Relaxed structures: In2Al3P2As3

In In2Al3P2As3, one Al atom in 15 (next to 1 As and 3 P) was replaced by Be, Sn or Hg. All runs used one cell of 50 atoms, in which the atoms and the lattice relaxed.

In2Al3P2As3 (Cm), relaxed in r2SCAN:
{"group": "Cm", "cell": {"a": 13.457, "b": 4.075, "c": 9.986, "beta": 119.27}, "sites": [["Al", "2a", 0.0056, 0, 0.0178], ["Al", "2a", 0.0943, 0.5, 0.3836], ["Al", "2a", 0.2946, 0.5, 0.1923], ["As", "2a", 0.0022, 0, 0.7709], ["As", "2a", 0.1847, 0, 0.5311], ["As", "2a", 0.3955, 0, 0.3317], ["In", "2a", 0.2085, 0, 0.8088], ["In", "2a", 0.3983, 0, 0.5965], ["P", "2a", 0.1023, 0.5, 0.1495], ["P", "2a", 0.314, 0.5, 0.968]]}

In2Al3P2As3 (Cm), relaxed in PBEsol:
{"group": "Cm", "cell": {"a": 13.431, "b": 4.068, "c": 9.956, "beta": 119.34}, "sites": [["Al", "2a", 0.2058, 0, 0.808], ["Al", "2a", 0.4055, 0, 0.6164], ["Al", "2a", 0.4944, 0.5, 0.9818], ["As", "2a", 0.1045, 0.5, 0.6684], ["As", "2a", 0.3149, 0.5, 0.4683], ["As", "2a", 0.4977, 0.5, 0.2293], ["In", "2a", 0.1016, 0.5, 0.4036], ["In", "2a", 0.2914, 0.5, 0.1908], ["P", "2a", 0.1863, 0, 0.0324], ["P", "2a", 0.3979, 0, 0.8509]]}

In2Al3P2As3 (Cm), relaxed in r2SCAN+D3(BJ):
{"group": "Cm", "cell": {"a": 13.396, "b": 4.057, "c": 9.941, "beta": 119.28}, "sites": [["Al", "2a", 0.2055, 0, 0.8077], ["Al", "2a", 0.4057, 0, 0.6164], ["Al", "2a", 0.4942, 0.5, 0.982], ["As", "2a", 0.1046, 0.5, 0.6685], ["As", "2a", 0.3154, 0.5, 0.469], ["As", "2a", 0.4978, 0.5, 0.229], ["In", "2a", 0.1017, 0.5, 0.4037], ["In", "2a", 0.2915, 0.5, 0.1913], ["P", "2a", 0.1859, 0, 0.0319], ["P", "2a", 0.3977, 0, 0.8505]]}

Be substituting for Al (next to 1 As and 3 P) in In2Al3P2As3 (Cm), 1 in 15, relaxed in r2SCAN:
50
Lattice="4.8603 0 -8.6818 -8.5728 0 -8.7197 -6.7166 10.116 -0.019" pbc="T T T"
As -4.858 4.032 -15.415
In -4.311 1.964 -13.914
In -4.306 6.066 -13.881
In -11.027 8.152 -13.933
As -1.762 2.02 -13.326
As -8.475 4.034 -13.324
As -8.479 8.096 -13.345
Al -7.974 6.072 -12.052
Al -1.261 0 -12.03
Al -7.989 2.006 -12.005
Al -1.257 4.044 -12.033
As 1.159 0 -11.571
As -5.559 2.016 -11.603
As -5.555 6.083 -11.584
As -12.275 8.1 -11.622
Al -4.872 4.046 -10.383
Al -11.588 6.07 -10.402
Al -4.825 8.108 -10.362
Al -4.91 0 -10.34
Al 1.892 2.008 -10.343
P -2.52 0 -9.995
P -2.502 4.059 -9.996
P -9.219 6.057 -10.015
P -2.474 8.194 -9.934
Al -1.842 2.025 -8.854
Al -8.566 3.994 -8.898
Al -1.849 6.122 -8.879
Al -8.559 8.091 -8.873
P -6.378 0 -8.473
P 0.489 2.017 -8.417
P -6.235 4.041 -8.436
P 0.482 6.075 -8.417
P -6.228 8.099 -8.436
In -5.619 1.974 -7.083
In -12.335 8.142 -7.102
In 1.195 0 -7.026
In 1.128 4.045 -7.025
In -5.588 6.071 -7.044
As 3.791 0 -6.843
As -3.026 2.024 -6.718
As -3.002 6.084 -6.714
As -9.742 8.092 -6.737
In -2.436 0 -5.184
In -2.45 4.05 -5.181
As 0.114 0 -4.623
As -6.619 6.082 -4.623
Al -6.133 8.11 -3.304
As -3.699 4.033 -2.884
P -0.618 1.922 -1.233
Be 0.032 0 -0.192

Be substituting for Al (next to 1 As and 3 P) in In2Al3P2As3 (Cm), 1 in 15, relaxed in PBEsol:
50
Lattice="4.8455 0 -8.6502 -8.5517 0 -8.6908 -6.6986 10.0927 -0.0203" pbc="T T T"
As -4.849 4.023 -15.361
In -4.305 1.954 -13.871
In -11.004 8.138 -13.891
In -4.3 6.052 -13.833
As -1.763 2.016 -13.287
As -8.457 4.022 -13.283
As -8.462 8.077 -13.307
Al -1.265 0 -11.988
Al -7.976 2 -11.96
Al -1.259 4.035 -11.99
Al -7.958 6.057 -12.011
As -5.545 2.009 -11.566
As -12.244 8.083 -11.587
As 1.153 0 -11.529
As -5.541 6.071 -11.542
Al -11.556 6.058 -10.367
Al -4.901 0 -10.298
Al 1.893 2.003 -10.302
Al -4.857 4.035 -10.347
Al -4.805 8.09 -10.323
P -2.519 0 -9.955
P -2.496 4.053 -9.956
P -9.195 6.039 -9.976
P -2.463 8.193 -9.884
Al -8.542 3.979 -8.874
Al -1.843 6.113 -8.853
Al -1.836 2.022 -8.828
Al -8.534 8.071 -8.848
P -6.38 0 -8.443
P 0.489 2.012 -8.383
P -6.218 4.031 -8.403
P 0.481 6.061 -8.383
P -6.209 8.081 -8.403
In -5.608 1.966 -7.065
In -12.307 8.127 -7.085
In 1.195 0 -7.005
In 1.124 4.035 -7.003
In -5.574 6.058 -7.023
As 3.788 0 -6.834
As -3.024 2.018 -6.694
As -2.996 6.07 -6.69
As -9.722 8.075 -6.714
In -2.43 0 -5.166
In -2.447 4.041 -5.163
As 0.115 0 -4.614
As -6.604 6.07 -4.612
Al -6.122 8.093 -3.29
As -3.688 4.022 -2.871
P -0.61 1.899 -1.213
Be 0.03 0 -0.197

Be substituting for Al (next to 1 As and 3 P) in In2Al3P2As3 (Cm), 1 in 15, relaxed in r2SCAN+D3(BJ):
50
Lattice="4.8392 0 -8.6415 -8.5341 0 -8.6784 -6.6867 10.0685 -0.0185" pbc="T T T"
As -4.835 4.013 -15.344
In -10.978 8.115 -13.867
In -4.291 1.953 -13.848
In -4.287 6.038 -13.815
As -1.753 2.011 -13.264
As -8.436 4.015 -13.26
As -8.44 8.057 -13.282
Al -1.255 0 -11.973
Al -1.251 4.025 -11.976
Al -7.937 6.043 -11.994
Al -7.953 1.996 -11.947
As -12.22 8.062 -11.566
As 1.154 0 -11.516
As -5.533 2.006 -11.548
As -5.53 6.055 -11.528
Al -11.535 6.041 -10.353
Al -4.886 0 -10.29
Al 1.886 1.998 -10.294
Al -4.848 4.027 -10.335
Al -4.801 8.07 -10.313
P -9.177 6.028 -9.967
P -2.51 0 -9.947
P -2.491 4.041 -9.948
P -2.462 8.159 -9.885
Al -8.527 3.974 -8.858
Al -1.834 2.016 -8.815
Al -1.84 6.094 -8.84
Al -8.52 8.053 -8.833
P -6.353 0 -8.435
P 0.487 2.008 -8.378
P -6.207 4.022 -8.397
P 0.48 6.047 -8.378
P -6.2 8.061 -8.397
In -12.281 8.105 -7.068
In 1.19 0 -6.993
In -5.595 1.964 -7.049
In 1.123 4.025 -6.991
In -5.564 6.043 -7.01
As 3.777 0 -6.817
As -3.012 2.014 -6.688
As -2.987 6.056 -6.684
As -9.699 8.055 -6.706
In -2.425 0 -5.158
In -2.439 4.031 -5.155
As 0.116 0 -4.601
As -6.588 6.054 -4.6
Al -6.105 8.073 -3.287
As -3.682 4.013 -2.868
P -0.615 1.909 -1.225
Be 0.032 0 -0.194

Sn substituting for Al (next to 1 As and 3 P) in In2Al3P2As3 (Cm), 1 in 15, relaxed in r2SCAN:
50
Lattice="4.8987 0 -8.7284 -8.5895 0 -8.7379 -6.7441 10.2824 -0.0048" pbc="T T T"
In -7.417 8.186 -15.777
As -4.838 4.116 -15.466
In -4.286 2.094 -13.909
In -4.294 6.167 -13.947
In -11.03 8.188 -13.914
As -1.723 2.055 -13.357
As -8.478 4.134 -13.398
As -8.467 8.227 -13.362
Al -1.214 0 -12.078
Al -7.982 2.099 -12.122
Al -1.247 4.116 -12.084
Al -7.991 6.166 -12.088
As 1.213 0 -11.607
As -5.566 2.057 -11.607
As -5.574 6.142 -11.643
As -12.31 8.226 -11.612
Al -4.85 0 -10.423
Al 1.832 2.099 -10.428
Al -4.882 4.106 -10.407
Al -11.626 6.177 -10.412
Al -4.913 8.183 -10.433
P -9.285 2.289 -10.137
P -2.541 7.994 -10.133
P -2.474 0 -10.045
P -2.496 4.054 -10.039
P -9.24 6.228 -10.044
Al -1.832 2.033 -8.889
Al -8.58 4.21 -8.896
Al -1.835 6.072 -8.892
Al -8.576 8.25 -8.894
P -6.239 4.119 -8.457
P 0.505 6.164 -8.453
P -6.233 8.227 -8.452
P -6.098 0 -8.4
P 0.511 2.055 -8.447
In 1.113 0 -7.05
In 1.155 4.117 -7.075
In -5.59 6.166 -7.08
In -5.572 2.097 -7.044
As -2.977 2.058 -6.721
As -2.992 6.166 -6.733
As -9.722 8.225 -6.726
As 3.697 0 -6.601
In -2.457 0 -5.204
In -2.449 4.115 -5.213
As -6.633 6.148 -4.665
As 0.101 0 -4.606
Al -6.136 8.184 -3.389
As -3.728 4.141 -2.909
Sn -0.021 0 -0.229

Sn substituting for Al (next to 1 As and 3 P) in In2Al3P2As3 (Cm), 1 in 15, relaxed in PBEsol:
50
Lattice="4.8929 0 -8.7025 -8.5695 0 -8.7065 -6.7312 10.2623 -0.002" pbc="T T T"
In -7.4 8.168 -15.725
As -4.827 4.108 -15.415
In -4.272 2.094 -13.864
In -4.283 6.157 -13.903
In -11.003 8.168 -13.866
As -8.46 4.123 -13.352
As -1.716 2.053 -13.317
As -8.447 8.21 -13.319
Al -7.959 2.086 -12.083
Al -1.212 0 -12.039
Al -1.24 4.11 -12.042
Al -7.971 6.152 -12.044
As 1.213 0 -11.574
As -5.547 2.055 -11.568
As -5.553 6.133 -11.604
As -12.278 8.207 -11.57
Al -4.833 0 -10.391
Al 1.833 2.087 -10.393
Al -4.862 4.102 -10.37
Al -11.593 6.16 -10.372
Al -4.899 8.175 -10.395
P -9.257 2.252 -10.091
P -2.525 8.01 -10.089
P -2.466 0 -10.01
P -2.485 4.055 -10.002
P -9.216 6.207 -10.004
Al -1.824 2.031 -8.867
Al -8.554 4.192 -8.865
Al -1.823 6.07 -8.863
Al -8.555 8.231 -8.869
P -6.083 0 -8.369
P 0.513 2.053 -8.417
P -6.22 4.11 -8.424
P 0.511 6.153 -8.422
P -6.218 8.209 -8.419
In 1.151 4.108 -7.053
In -5.58 6.154 -7.055
In 1.106 0 -7.038
In -5.562 2.094 -7.02
As -2.973 2.053 -6.701
As -2.989 6.154 -6.71
As -9.705 8.21 -6.703
As 3.682 0 -6.576
In -2.453 0 -5.19
In -2.445 4.106 -5.199
As 0.1 0 -4.603
As -6.622 6.14 -4.647
Al -6.121 8.176 -3.378
As -3.714 4.129 -2.899
Sn -0.014 0 -0.212

Sn substituting for Al (next to 1 As and 3 P) in In2Al3P2As3 (Cm), 1 in 15, relaxed in r2SCAN+D3(BJ):
50
Lattice="4.8764 0 -8.6831 -8.545 0 -8.6896 -6.7107 10.2421 -0.0032" pbc="T T T"
In -7.381 8.154 -15.692
As -4.809 4.101 -15.382
In -4.273 6.144 -13.87
In -4.261 2.085 -13.836
In -10.972 8.157 -13.839
As -1.709 2.046 -13.284
As -8.433 4.118 -13.325
As -8.42 8.196 -13.287
Al -7.94 2.091 -12.056
Al -1.203 0 -12.013
Al -1.24 4.1 -12.019
Al -7.95 6.142 -12.023
As -5.544 6.117 -11.577
As 1.212 0 -11.541
As -5.536 2.048 -11.544
As -12.246 8.194 -11.548
Al -4.824 0 -10.368
Al 1.826 2.092 -10.372
Al -4.853 4.089 -10.352
Al -11.564 6.153 -10.356
Al -4.885 8.15 -10.375
P -9.236 2.288 -10.08
P -2.526 7.954 -10.077
P -2.46 0 -9.991
P -2.482 4.034 -9.984
P -9.193 6.208 -9.988
Al -1.821 2.022 -8.843
Al -8.535 4.2 -8.848
Al -1.824 6.042 -8.844
Al -8.532 8.22 -8.846
P -6.071 0 -8.355
P 0.51 2.046 -8.4
P -6.206 4.103 -8.411
P 0.505 6.139 -8.408
P -6.2 8.196 -8.404
In 1.11 0 -7.01
In -5.547 2.088 -7.006
In 1.15 4.1 -7.038
In -5.561 6.142 -7.041
As -2.962 2.049 -6.685
As -2.975 6.141 -6.696
As -9.673 8.193 -6.689
As 3.685 0 -6.575
In -2.444 0 -5.174
In -2.438 4.098 -5.184
As 0.103 0 -4.577
As -6.599 6.124 -4.638
Al -6.105 8.151 -3.369
As -3.71 4.125 -2.891
Sn -0.025 0 -0.244

Hg substituting for Al (next to 1 As and 3 P) in In2Al3P2As3 (Cm), 1 in 15, relaxed in r2SCAN:
50
Lattice="4.9012 0 -8.7054 -8.6237 0 -8.7316 -6.7625 10.2097 -0.0131" pbc="T T T"
As -4.876 4.075 -15.441
In -4.33 2.039 -13.893
In -4.312 6.113 -13.912
In -11.093 8.171 -13.906
As -1.762 2.04 -13.353
As -8.517 4.094 -13.379
As -8.525 8.17 -13.366
Al -1.235 0 -12.068
Al -8.022 2.06 -12.071
Al -1.268 4.085 -12.067
Al -8.03 6.125 -12.081
As 1.184 0 -11.595
As -5.597 2.039 -11.584
As -5.613 6.106 -11.628
As -12.359 8.171 -11.597
Al -4.859 0 -10.377
Al 1.849 2.069 -10.404
Al -4.906 4.086 -10.392
Al -11.669 6.124 -10.405
Al -4.913 8.14 -10.417
P -2.564 8.024 -10.08
P -2.479 0 -10.031
P -2.52 4.049 -10.024
P -9.282 6.161 -10.037
Al -1.841 2.031 -8.871
Al -8.615 4.127 -8.901
Al -1.853 6.083 -8.888
Al -8.603 8.179 -8.884
P -6.142 0 -8.41
P 0.499 2.041 -8.437
P -6.272 4.078 -8.445
P 0.49 6.131 -8.432
P -6.264 8.169 -8.45
In -5.584 2.047 -7.056
In 1.156 4.086 -7.062
In -5.606 6.124 -7.075
In -12.346 8.162 -7.069
In 1.117 0 -7.024
As -2.991 2.056 -6.71
As -3.014 6.135 -6.722
As -9.754 8.154 -6.723
As 3.674 0 -6.624
In -2.47 0 -5.198
In -2.451 4.096 -5.193
As -6.656 6.116 -4.661
As 0.076 0 -4.595
Al -6.161 8.15 -3.352
As -3.752 4.104 -2.91
P -0.703 2.186 -1.361
Hg 0.03 0 -0.261

Hg substituting for Al (next to 1 As and 3 P) in In2Al3P2As3 (Cm), 1 in 15, relaxed in PBEsol:
50
Lattice="4.8887 0 -8.6751 -8.6027 0 -8.7018 -6.7457 10.186 -0.0134" pbc="T T T"
As -4.865 4.063 -15.386
In -4.304 6.097 -13.863
In -11.071 8.156 -13.858
In -4.326 2.03 -13.844
As -1.763 2.036 -13.313
As -8.498 4.083 -13.34
As -8.509 8.15 -13.326
Al -1.236 0 -12.028
Al -8.006 2.055 -12.029
Al -1.27 4.076 -12.026
Al -8.015 6.11 -12.039
As 1.181 0 -11.555
As -5.6 6.091 -11.588
As -12.329 8.153 -11.556
As -5.584 2.033 -11.543
Al 1.849 2.064 -10.367
Al -4.89 4.077 -10.353
Al -11.636 6.109 -10.367
Al -4.897 8.122 -10.38
Al -4.847 0 -10.337
P -2.474 0 -9.992
P -2.513 4.041 -9.985
P -9.258 6.145 -9.998
P -2.554 8.018 -10.036
Al -8.59 4.115 -8.874
Al -1.844 6.071 -8.861
Al -8.578 8.161 -8.857
Al -1.832 2.025 -8.844
P -6.143 0 -8.379
P 0.501 2.035 -8.402
P -6.254 4.067 -8.411
P 0.492 6.119 -8.398
P -6.244 8.151 -8.416
In -5.592 6.109 -7.055
In 1.118 0 -7.001
In -5.571 2.04 -7.035
In 1.154 4.077 -7.042
In -12.316 8.146 -7.048
As -2.986 2.052 -6.685
As -3.008 6.123 -6.697
As -9.732 8.134 -6.699
As 3.673 0 -6.616
In -2.466 0 -5.181
In -2.446 4.089 -5.175
As -6.641 6.103 -4.652
As 0.075 0 -4.586
Al -6.149 8.131 -3.34
As -3.743 4.095 -2.899
P -0.697 2.168 -1.347
Hg 0.029 0 -0.263

Hg substituting for Al (next to 1 As and 3 P) in In2Al3P2As3 (Cm), 1 in 15, relaxed in r2SCAN+D3(BJ):
50
Lattice="4.8799 0 -8.6645 -8.5845 0 -8.6897 -6.7322 10.1632 -0.0126" pbc="T T T"
As -4.852 4.056 -15.368
In -4.31 2.029 -13.826
In -4.292 6.085 -13.844
In -11.042 8.134 -13.839
As -1.753 2.031 -13.289
As -8.477 4.074 -13.315
As -8.485 8.133 -13.301
Al -1.229 0 -12.011
Al -7.984 2.05 -12.013
Al -1.262 4.066 -12.01
Al -7.994 6.097 -12.023
As -5.588 6.078 -11.571
As 1.18 0 -11.539
As -5.571 2.029 -11.528
As -12.303 8.134 -11.54
Al 1.842 2.059 -10.355
Al -11.614 6.096 -10.355
Al -4.89 8.104 -10.368
Al -4.836 0 -10.328
Al -4.882 4.067 -10.342
P -2.468 0 -9.983
P -2.508 4.03 -9.976
P -9.24 6.133 -9.988
P -2.552 7.987 -10.031
Al -8.576 4.109 -8.859
Al -1.832 2.021 -8.831
Al -1.843 6.054 -8.847
Al -8.564 8.142 -8.843
P -6.116 0 -8.37
P 0.497 2.032 -8.397
P -6.244 4.06 -8.405
P 0.488 6.103 -8.392
P -6.236 8.132 -8.41
In 1.111 0 -6.99
In -5.56 2.039 -7.021
In 1.151 4.067 -7.028
In -5.581 6.096 -7.041
In -12.292 8.124 -7.034
As -2.977 2.047 -6.679
As -3 6.107 -6.691
As -9.709 8.116 -6.692
As 3.659 0 -6.597
In -2.46 0 -5.172
In -2.44 4.078 -5.167
As 0.076 0 -4.573
As -6.624 6.089 -4.638
Al -6.132 8.113 -3.336
As -3.735 4.085 -2.894
P -0.7 2.176 -1.354
Hg 0.029 0 -0.265
